Relaxed structures: In7PAs6

In In7PAs6, every In atom was replaced by Al or Ga. Each began in the structure of In7PAs6, and the atoms and the lattice relaxed within its symmetry.

In7PAs6 (R3), relaxed in r2SCAN+D3(BJ):
{"group": "R3", "cell": {"a": 11.318, "c": 10.478}, "sites": [["As", "9b", 0.0484, 0.8101, 0.6684], ["As", "9b", 0.1432, 0.428, 0.9983], ["In", "3a", 0, 0, 0.7558], ["In", "9b", 0.0483, 0.8104, 0.4175], ["In", "9b", 0.1466, 0.434, 0.7473], ["P", "3a", 0, 0, 0.9999]]}

Al7PAs6 (R3), relaxed in PBEsol:
{"group": "R3", "cell": {"a": 10.559, "c": 9.776}, "sites": [["Al", "3a", 0, 0, 0.7564], ["Al", "9b", 0.0482, 0.8104, 0.4175], ["Al", "9b", 0.147, 0.4345, 0.7471], ["As", "9b", 0.0485, 0.8102, 0.6685], ["As", "9b", 0.1432, 0.428, 0.9982], ["P", "3a", 0, 0, 0.9999]]}

Al7PAs6 (R3), relaxed in r2SCAN+D3(BJ):
{"group": "R3", "cell": {"a": 10.52, "c": 9.74}, "sites": [["Al", "3a", 0, 0, 0.7561], ["Al", "9b", 0.0482, 0.8104, 0.4174], ["Al", "9b", 0.1469, 0.4342, 0.7473], ["As", "9b", 0.0485, 0.8101, 0.6684], ["As", "9b", 0.1432, 0.428, 0.9983], ["P", "3a", 0, 0, 0.9999]]}

Ga7PAs6 (R3), relaxed in PBEsol:
{"group": "R3", "cell": {"a": 10.526, "c": 9.744}, "sites": [["As", "9b", 0.0485, 0.8101, 0.6686], ["As", "9b", 0.1433, 0.428, 0.9981], ["Ga", "3a", 0, 0, 0.7568], ["Ga", "9b", 0.0483, 0.8105, 0.4175], ["Ga", "9b", 0.1474, 0.4349, 0.7468], ["P", "3a", 0, 0, 0.9999]]}

Ga7PAs6 (R3), relaxed in r2SCAN+D3(BJ):
{"group": "R3", "cell": {"a": 10.49, "c": 9.713}, "sites": [["As", "9b", 0.0485, 0.8101, 0.6685], ["As", "9b", 0.1433, 0.4281, 0.9982], ["Ga", "3a", 0, 0, 0.7566], ["Ga", "9b", 0.0483, 0.8105, 0.4175], ["Ga", "9b", 0.1472, 0.4347, 0.747], ["P", "3a", 0, 0, 0.9999]]}

Ga7PAs6 (R3), held on the lattice of In7PAs6, relaxed in r2SCAN:
{"group": "R3", "cell": {"a": 11.369, "c": 10.534}, "sites": [["As", "9b", 0.0482, 0.8094, 0.6681], ["As", "9b", 0.1435, 0.4284, 0.9986], ["Ga", "3a", 0, 0, 0.7568], ["Ga", "9b", 0.0479, 0.8101, 0.4169], ["Ga", "9b", 0.1476, 0.4344, 0.7474], ["P", "3a", 0, 0, 0.9999]]}

Ga7PAs6 (R3), held on the lattice of In7PAs6, relaxed in PBEsol:
{"group": "R3", "cell": {"a": 11.332, "c": 10.489}, "sites": [["As", "9b", 0.0483, 0.8095, 0.6682], ["As", "9b", 0.1435, 0.4283, 0.9986], ["Ga", "3a", 0, 0, 0.757], ["Ga", "9b", 0.048, 0.8102, 0.417], ["Ga", "9b", 0.1478, 0.4347, 0.7473], ["P", "3a", 0, 0, 0.9999]]}

Ga7PAs6 (R3), held on the lattice of In7PAs6, relaxed in r2SCAN+D3(BJ):
{"group": "R3", "cell": {"a": 11.317, "c": 10.479}, "sites": [["As", "9b", 0.0482, 0.8095, 0.6681], ["As", "9b", 0.1435, 0.4283, 0.9986], ["Ga", "3a", 0, 0, 0.7567], ["Ga", "9b", 0.0479, 0.8102, 0.417], ["Ga", "9b", 0.1475, 0.4344, 0.7474], ["P", "3a", 0, 0, 0.9999]]}
